Crystal record: Ta3V2Al6 (Cmmm)

Ta3V2Al6 was built from Ta5B6 (Cmmm) by replacing B by Al, then replacing 40% of the Ta by W in an ordered pattern, then replacing W by V.

How was it computed?
r2SCAN: meta-GGA DFT (VASP), gave the structure
PBEsol: plane-wave DFT (VASP), relaxed for itself
PET-OMAD-S: machine-learned potential, relaxed for itself

Computing times, on virtual CPUs of a shared Intel Xeon server
Method | k-points | One run
r2SCAN (VASP) | 7×12×7 | not given
PBEsol (VASP) | 7×12×7 | not given
PET-OMAD-S | n/a | under 1 s on 1 CPU
PBEsol+DMFT (w2dynamics) | 12×8×8 | 12 min on 8 CPUs
One run is the wall time to compute the 11-atom cell from scratch, at fixed geometry with those k-points, plus any analysis of its bands, orbitals and charges, which differs between methods. DMFT's k-points and times are for primitive cells, which can have fewer atoms, and one run covers its bands and all the iterations of its loop.

A machine-learned potential finds that this structure, once disturbed, distorts and gains at least 56 meV per atom. The density of states is a broadened average over interpolated bands, and can be 20% or more from the value at the Fermi level itself.

Where are the atoms?
data_Ta3V2Al6
_symmetry_space_group_name_H-M 'Cmmm'
_symmetry_Int_Tables_number 65
_cell_length_a 4.337
_cell_length_b 28.367
_cell_length_c 2.791
_cell_angle_alpha 90
_cell_angle_beta 90
_cell_angle_gamma 90
loop_
_atom_site_label
_atom_site_fract_x
_atom_site_fract_y
_atom_site_fract_z
Al1 0 0.2759 0
Al2 0 0.0923 0.5
Al3 0 0.4549 0.5
Ta1 0 0 0
V1 0 0.3684 0
Ta2 0 0.1859 0.5

What does the calculation predict?
Property | Method and value
Formation energy (eV/atom) | r2SCAN gives −0.186, PBEsol gives −0.132, PET-OMAD-S gives −0.136
Volume per atom (Å³) | r2SCAN gives 15.61, PBEsol gives 15.48, PET-OMAD-S gives 15.44
Density of states within 0.4 eV of E_F (states/eV per atom) | r2SCAN gives 0.58, PBEsol gives 0.64

It has no band gap in r2SCAN, and the states at the Fermi level are mainly V d and Ta d. Dynamical mean-field theory (PBEsol+DMFT in w2dynamics; U = 4.9 eV and J = 0.64 eV on V d) describes the paramagnet at 600 K. Such results depend on U and J. The paramagnet is a Fermi liquid. It has a mass enhancement of 1.3 and no large unscreened d moment.

What is known of its stability?
At 0 K, PET-OMAD-S finds it unstable against strain.